Relaxed structures: TiZr2TaSi4

In TiZr2TaSi4, every Ta atom was replaced by V, Nb or Hf. Each began in the structure of TiZr2TaSi4, and the atoms and the lattice relaxed within its symmetry.

TiZr2NbSi4 (Pmm2), unstable to distortion according to a learned potential, relaxed in PBE (Quantum ESPRESSO):
{"group": "Pmm2", "cell": {"a": 3.759, "b": 7.612, "c": 4.667}, "sites": [["Nb", "1c", 0.5, 0, 0.5493], ["Si", "2g", 0, 0.2401, 0.5519], ["Si", "2h", 0.5, 0.2348, 0.0503], ["Ti", "1a", 0, 0, 0.0497], ["Zr", "1b", 0, 0.5, 0.0514], ["Zr", "1d", 0.5, 0.5, 0.5513]]}

TiZr2HfSi4 (Pmm2), unstable to distortion according to a learned potential, relaxed in PBE (Quantum ESPRESSO):
{"group": "Pmm2", "cell": {"a": 3.812, "b": 7.565, "c": 4.817}, "sites": [["Hf", "1c", 0.5, 0, 0.4961], ["Si", "2g", 0, 0.248, 0.5938], ["Si", "2h", 0.5, 0.2358, 0.0176], ["Ti", "1a", 0, 0, 0.0007], ["Zr", "1b", 0, 0.5, 0.0941], ["Zr", "1d", 0.5, 0.5, 0.5923]]}
